Relaxed structures: Sc2SbBi

Films of Sc2SbBi with (010) faces were cut to different thicknesses. Each has the bulk's composition, and bare surfaces. Indices refer to the conventional cell of the ordered crystal (Pbcm). On the hexagonal axes of the simpler crystal in which Sb and Bi aren't told apart, (010) is of the type {10-10}. The in-plane lattice was held at the bulk's, and all atoms relaxed.

The (010) surface of Sc2SbBi (Pbcm), 3.6 Å film, relaxed in r2SCAN:
8
Lattice="7.0008 0 0 0 8.4142 0 0 0 15.4384" pbc="T T F"
Bi 5.251 5.258 6.654
Sb 1.75 1.051 6.768
Sc 0 3.13 7.719
Sc 3.5 3.13 7.719
Sc 0 7.386 7.719
Sc 3.5 7.386 7.719
Sb 5.251 1.051 8.671
Bi 1.75 5.258 8.784

The (010) surface of Sc2SbBi (Pbcm), 3.6 Å film, relaxed in PBEsol:
8
Lattice="6.933 0 0 0 8.3094 0 0 0 15.4384" pbc="T T F"
Bi 5.2 5.192 6.678
Sb 1.733 1.038 6.794
Sc 0 3.091 7.719
Sc 3.466 3.091 7.719
Sc 0 7.294 7.719
Sc 3.466 7.294 7.719
Sb 5.2 1.038 8.644
Bi 1.733 5.192 8.76

The (010) surface of Sc2SbBi (Pbcm), 7.2 Å film, relaxed in r2SCAN:
16
Lattice="7.0008 0 0 0 8.4142 0 0 0 19.0301" pbc="T T F"
Bi 1.75 5.261 6.547
Sb 1.75 1.049 6.606
Sc 0.137 3.113 7.809
Sc 3.363 3.113 7.809
Sc 0.143 7.403 7.827
Sc 3.357 7.403 7.827
Sb 5.251 1.051 8.699
Bi 5.251 5.259 8.656
Sb 1.75 7.364 10.331
Bi 1.75 3.155 10.374
Sc 3.644 1.011 11.203
Sc 6.858 1.011 11.203
Sc 3.638 5.301 11.221
Sc 6.864 5.301 11.221
Sb 5.251 7.365 12.425
Bi 5.251 3.154 12.483

The (010) surface of Sc2SbBi (Pbcm), 7.2 Å film, relaxed in PBEsol:
16
Lattice="6.933 0 0 0 8.3094 0 0 0 19.0301" pbc="T T F"
Sb 1.733 1.037 6.645
Bi 1.733 5.195 6.614
Sc 0.125 3.067 7.827
Sc 3.341 3.067 7.827
Sc 0.131 7.319 7.843
Sc 3.336 7.319 7.843
Sb 5.2 1.038 8.721
Bi 5.2 5.193 8.666
Sb 1.733 7.271 10.309
Bi 1.733 3.116 10.364
Sc 3.597 0.991 11.187
Sc 6.802 0.991 11.187
Sc 3.592 5.242 11.203
Sc 6.808 5.242 11.203
Bi 5.2 3.115 12.416
Sb 5.2 7.273 12.385

The (010) surface of Sc2SbBi (Pbcm), 10.8 Å film, relaxed in r2SCAN:
24
Lattice="7.0008 0 0 0 8.4142 0 0 0 22.6218" pbc="T T F"
Sb 1.75 1.048 6.544
Bi 1.75 5.262 6.507
Sc 0.12 3.106 7.748
Sc 3.38 3.106 7.748
Sc 0.128 7.41 7.772
Sc 3.372 7.41 7.772
Bi 5.251 5.261 8.746
Sb 5.251 1.049 8.797
Bi 1.75 3.156 10.218
Sb 1.75 7.362 10.193
Sc 0 1.007 11.311
Sc 3.5 1.007 11.311
Sc 0 5.304 11.311
Sc 3.5 5.304 11.311
Bi 5.251 3.156 12.404
Sb 5.251 7.362 12.429
Sb 1.75 1.049 13.825
Bi 1.75 5.261 13.876
Sc 3.628 7.41 14.85
Sc 6.873 7.41 14.85
Sc 3.621 3.106 14.874
Sc 6.881 3.106 14.874
Sb 5.251 1.048 16.078
Bi 5.251 5.262 16.115

The (010) surface of Sc2SbBi (Pbcm), 10.8 Å film, relaxed in PBEsol:
24
Lattice="6.933 0 0 0 8.3094 0 0 0 22.6218" pbc="T T F"
Sb 1.733 1.034 6.597
Bi 1.733 5.197 6.59
Sc 0.107 3.059 7.786
Sc 3.36 3.059 7.786
Sc 0.115 7.326 7.813
Sc 3.352 7.326 7.813
Sb 5.2 1.038 8.848
Bi 5.2 5.193 8.786
Bi 1.733 3.118 10.231
Sb 1.733 7.27 10.2
Sc 0 0.99 11.311
Sc 3.466 0.99 11.311
Sc 0 5.243 11.311
Sc 3.466 5.243 11.311
Bi 5.2 3.118 12.391
Sb 5.2 7.27 12.422
Sb 1.733 1.038 13.774
Bi 1.733 5.193 13.836
Sc 3.573 3.059 14.836
Sc 6.826 3.059 14.836
Sc 3.581 7.326 14.809
Sc 6.818 7.326 14.809
Sb 5.2 1.034 16.025
Bi 5.2 5.197 16.032
